Relaxed structures: Ga2Al2B3P7

One point defect at a time was put into Ga2Al2B3P7: B vacancy (site 1 of 3); P-on-B antisite (site 3 of 3); Ga-on-Al antisite (site 1 of 2). The perfect cell has 42 atoms. Its lattice was held, and the atoms relaxed.

Ga2Al2B3P7 (Cm), relaxed in r2SCAN (VASP):
{"group": "Cm", "cell": {"a": 6.202, "b": 3.581, "c": 20.952, "beta": 95.66}, "sites": [["Al", "2a", 0.1493, 0, 0.4486], ["Al", "2a", 0.4929, 0.5, 0.9787], ["B", "2a", 0.0703, 0.5, 0.7123], ["B", "2a", 0.2781, 0, 0.8357], ["B", "2a", 0.3625, 0.5, 0.5888], ["Ga", "2a", 0.2127, 0.5, 0.1355], ["Ga", "2a", 0.4313, 0, 0.2914], ["P", "2a", 0.039, 0.5, 0.6184], ["P", "2a", 0.1128, 0, 0.3362], ["P", "2a", 0.1746, 0.5, 0.0238], ["P", "2a", 0.2468, 0, 0.7418], ["P", "2a", 0.3311, 0.5, 0.4941], ["P", "2a", 0.3941, 0, 0.1798], ["P", "2a", 0.4546, 0.5, 0.865]]}

Ga2Al2B3P7 (Cm), relaxed in PBEsol (VASP):
{"group": "Cm", "cell": {"a": 6.171, "b": 3.563, "c": 20.958, "beta": 95.63}, "sites": [["Al", "2a", 0.0075, 0, 0.0223], ["Al", "2a", 0.3504, 0.5, 0.5512], ["B", "2a", 0.1367, 0, 0.4102], ["B", "2a", 0.2216, 0.5, 0.1647], ["B", "2a", 0.4292, 0, 0.2874], ["Ga", "2a", 0.0697, 0.5, 0.7089], ["Ga", "2a", 0.2881, 0, 0.8648], ["P", "2a", 0.0455, 0, 0.1362], ["P", "2a", 0.1065, 0.5, 0.8201], ["P", "2a", 0.1682, 0, 0.5046], ["P", "2a", 0.2529, 0.5, 0.2585], ["P", "2a", 0.3254, 0, 0.9761], ["P", "2a", 0.3879, 0.5, 0.6636], ["P", "2a", 0.4604, 0, 0.3812]]}

A neutral B vacancy (site 1 of 3) in Ga2Al2B3P7 (Cm), 42-atom cell, spin-polarized, relaxed in r2SCAN (VASP):
41
Lattice="-5.3711 3.101 0 5.3711 3.101 0 -1.7904 -1.0337 -20.8501" pbc="T T T"
P 0.006 0.004 -20.375
P -1.799 3.105 -20.374
P 1.79 3.091 -20.374
Ga 0.003 0.002 -18.052
Ga -1.802 3.104 -18.051
Ga 1.787 3.089 -18.051
P -1.794 1.032 -17.113
P 1.786 1.031 -17.091
P -0.004 4.132 -17.113
Ga -1.795 1.031 -14.783
Ga 1.786 1.031 -14.767
Ga -0.004 4.132 -14.783
P -3.585 2.062 -13.835
P -0.007 2.067 -13.835
P 3.58 2.067 -13.835
Al -3.579 2.067 -11.483
Al 0.001 2.069 -11.483
Al 3.584 2.069 -11.485
P 0.004 0.002 -10.531
P -1.789 3.102 -10.531
P 1.792 3.101 -10.531
B -0.006 -0.004 -8.553
B -1.788 3.114 -8.553
B 1.803 3.097 -8.553
P -1.787 1.018 -7.932
P 1.809 1.045 -7.932
P -0.012 4.145 -7.932
B -1.787 1.03 -5.968
B 1.799 1.039 -5.966
B -0.002 4.14 -5.968
P -3.577 2.069 -5.39
P 0.003 2.069 -5.39
P 3.585 2.07 -5.347
B -3.579 2.068 -3.433
B 0.001 2.068 -3.433
P 0.274 0.158 -2.821
P -1.789 2.783 -2.818
P 1.515 3.261 -2.818
Al 0.005 0.003 -0.5
Al -1.791 3.093 -0.498
Al 1.784 3.104 -0.498

A neutral B vacancy (site 1 of 3) in Ga2Al2B3P7 (Cm), 42-atom cell, spin-polarized, relaxed in PBEsol (VASP) (doubtful):
41
Lattice="-5.3444 3.0856 0 5.3444 3.0856 0 -1.7815 -1.0285 -20.857" pbc="T T T"
P 0.002 0.001 -20.401
P -1.783 3.087 -20.401
P 1.782 3.084 -20.401
Ga 0.007 0.004 -18.084
Ga -1.789 3.089 -18.084
Ga 1.781 3.078 -18.084
P -1.781 1.028 -17.125
P 1.781 1.028 -17.104
P 0 4.114 -17.125
Ga -1.78 1.028 -14.799
Ga 1.784 1.03 -14.782
Ga 0 4.115 -14.799
P -3.562 2.054 -13.834
P -0.002 2.06 -13.834
P 3.568 2.06 -13.829
Al -3.563 2.055 -11.478
Al -0.002 2.058 -11.478
Al 3.564 2.058 -11.472
P 0.004 0.002 -10.492
P -1.783 3.083 -10.492
P 1.778 3.086 -10.492
B -0.007 -0.004 -8.518
B -1.783 3.093 -8.518
B 1.787 3.081 -8.518
P -1.783 1.006 -7.906
P 1.8 1.039 -7.906
P -0.02 4.125 -7.906
B -1.782 1.026 -5.938
B 1.783 1.029 -5.938
B -0.003 4.115 -5.938
P -3.564 2.057 -5.387
P -0.001 2.056 -5.387
P 3.561 2.056 -5.281
B -3.562 2.058 -3.434
B 0.001 2.057 -3.434
P 0.225 0.13 -2.885
P -1.78 2.828 -2.886
P 1.559 3.215 -2.886
Al -0.001 -0.001 -0.554
Al -1.781 3.088 -0.555
Al 1.784 3.084 -0.555

A neutral P-on-B antisite (site 3 of 3) in Ga2Al2B3P7 (Cm), 42-atom cell, spin-polarized, relaxed in r2SCAN (VASP):
42
Lattice="-5.3711 3.101 0 5.3711 3.101 0 -1.7904 -1.0337 -20.8501" pbc="T T T"
P -0.007 -0.001 -20.364
P -1.792 3.1 -20.366
P 1.786 3.095 -20.364
Ga -0.006 -0.002 -18.034
Ga -1.793 3.099 -18.035
Ga 1.785 3.097 -18.034
P -1.796 1.033 -17.107
P -3.584 4.13 -17.107
P -0.002 4.133 -17.104
Ga -1.787 1.039 -14.779
Ga -3.574 4.135 -14.779
Ga 0.012 4.141 -14.775
P -3.571 2.073 -13.825
P 0.008 2.071 -13.845
P 3.587 2.073 -13.845
Al -3.592 2.061 -11.477
Al 0.046 2.052 -11.503
Al 3.59 2.115 -11.503
P -1.761 3.118 -10.611
P 0.007 0.007 -10.523
P 1.8 3.104 -10.523
B -0.013 -0.002 -8.543
B 1.782 3.09 -8.543
P -1.711 3.147 -8.432
P -1.8 0.711 -7.93
P 1.506 1.187 -7.93
P 0.246 4.277 -7.935
B -1.797 0.979 -5.996
B 1.74 1.056 -5.996
B 0.037 4.156 -5.994
P -3.577 2.07 -5.403
P -0.017 2.069 -5.402
P -1.798 5.153 -5.402
B -3.577 2.07 -3.443
B -0.023 2.07 -3.442
B -1.799 5.147 -3.442
P -0.008 -0.005 -2.839
P -1.801 3.095 -2.82
P 1.782 3.096 -2.839
Al -0.004 -0.002 -0.465
Al -1.796 3.098 -0.451
Al 1.786 3.098 -0.465

A neutral P-on-B antisite (site 3 of 3) in Ga2Al2B3P7 (Cm), 42-atom cell, spin-polarized, relaxed in PBEsol (VASP):
42
Lattice="-5.3444 3.0856 0 5.3444 3.0856 0 -1.7815 -1.0285 -20.857" pbc="T T T"
P -0.011 -0.002 -20.369
P -1.785 3.083 -20.373
P 1.774 3.077 -20.369
Ga -1.788 3.082 -18.052
Ga -0.011 -0.004 -18.048
Ga 1.772 3.079 -18.048
P -1.792 1.026 -17.112
P -3.57 4.106 -17.112
P -0.008 4.11 -17.11
Ga -1.774 1.037 -14.794
Ga -3.552 4.117 -14.794
Ga 0.016 4.124 -14.791
P -3.55 2.064 -13.828
P 0.012 2.063 -13.847
P 3.574 2.065 -13.847
Al -3.583 2.046 -11.486
Al 0.049 2.037 -11.509
Al 3.57 2.109 -11.509
P -1.758 3.099 -10.602
P 0.004 0.006 -10.497
P 1.789 3.086 -10.497
B -0.009 0.004 -8.529
B 1.781 3.076 -8.529
P -1.719 3.122 -8.419
P -1.787 0.718 -7.915
P 1.51 1.179 -7.915
P 0.246 4.256 -7.919
B -1.785 0.989 -5.984
B 1.745 1.045 -5.984
B 0.033 4.133 -5.984
P -3.555 2.062 -5.408
P -0.015 2.061 -5.409
P -1.786 5.127 -5.409
B -3.558 2.06 -3.448
B -0.02 2.06 -3.448
B -1.789 5.124 -3.448
P -0.008 -0.004 -2.865
P 1.774 3.081 -2.865
P -1.791 3.08 -2.843
Al -0.008 -0.003 -0.487
Al -1.79 3.081 -0.469
Al 1.775 3.081 -0.487

A neutral Ga-on-Al antisite (site 1 of 2) in Ga2Al2B3P7 (Cm), 42-atom cell, relaxed in r2SCAN (VASP):
42
Lattice="-5.3711 3.101 0 5.3711 3.101 0 -1.7904 -1.0337 -20.8501" pbc="T T T"
P -0.002 -0.001 -20.361
P -1.791 3.101 -20.36
P 1.79 3.1 -20.36
Ga -0.007 -0.004 -18.03
Ga -1.795 3.101 -18.03
Ga 1.788 3.097 -18.03
P -1.795 1.033 -17.106
P 1.785 1.03 -17.106
P -0.003 4.131 -17.106
Ga -1.794 1.032 -14.777
Ga 1.786 1.031 -14.777
Ga -0.003 4.132 -14.777
P -3.584 2.065 -13.841
P -0.003 2.065 -13.841
P 3.577 2.065 -13.843
Al -3.579 2.068 -11.496
Al 0.001 2.068 -11.496
Al 3.582 2.068 -11.497
P 0.001 0.001 -10.547
P -1.789 3.102 -10.547
P 1.792 3.102 -10.547
B 0.002 0.001 -8.571
B -1.788 3.103 -8.572
B 1.793 3.102 -8.572
P -1.788 1.035 -7.953
P 1.793 1.035 -7.953
P 0.003 4.136 -7.953
B -1.787 1.035 -5.996
B 1.793 1.035 -5.996
B 0.003 4.137 -5.996
P -3.579 2.07 -5.379
P 0.003 2.067 -5.379
P 3.585 2.07 -5.379
B -3.58 2.07 -3.421
B 0.003 2.066 -3.421
B 3.585 2.07 -3.422
P 0.002 0.001 -2.809
P -1.788 3.102 -2.812
P 1.793 3.102 -2.812
Ga -0.002 -0.001 -0.456
Al -1.791 3.101 -0.444
Al 1.79 3.1 -0.444

A neutral Ga-on-Al antisite (site 1 of 2) in Ga2Al2B3P7 (Cm), 42-atom cell, relaxed in PBEsol (VASP):
42
Lattice="-5.3444 3.0856 0 5.3444 3.0856 0 -1.7815 -1.0285 -20.857" pbc="T T T"
P -0.003 -0.002 -20.368
P -1.781 3.089 -20.367
P 1.785 3.084 -20.367
Ga -0.003 -0.002 -18.045
Ga -1.782 3.088 -18.045
Ga 1.783 3.084 -18.045
P -1.782 1.03 -17.11
P 1.779 1.027 -17.11
P 0.001 4.113 -17.11
Ga -1.781 1.03 -14.788
Ga 1.781 1.028 -14.788
Ga 0.001 4.114 -14.788
P -3.563 2.057 -13.842
P 0 2.057 -13.842
P 3.563 2.057 -13.845
Al -3.563 2.057 -11.497
Al 0 2.057 -11.497
Al 3.563 2.057 -11.498
P -0.001 0 -10.523
P -1.782 3.086 -10.524
P 1.781 3.085 -10.524
B 0 0 -8.553
B -1.781 3.086 -8.554
B 1.782 3.086 -8.554
P -1.782 1.029 -7.948
P 1.782 1.029 -7.948
P 0 4.114 -7.948
B -1.781 1.029 -5.991
B 1.781 1.028 -5.991
B 0 4.115 -5.991
P -3.564 2.058 -5.387
P 0 2.055 -5.387
P 3.565 2.058 -5.387
B -3.565 2.059 -3.429
B 0 2.054 -3.429
B 3.566 2.059 -3.429
P 0 0 -2.828
P -1.781 3.086 -2.837
P 1.782 3.086 -2.837
Ga 0 0 -0.476
Al -1.781 3.086 -0.465
Al 1.782 3.086 -0.465
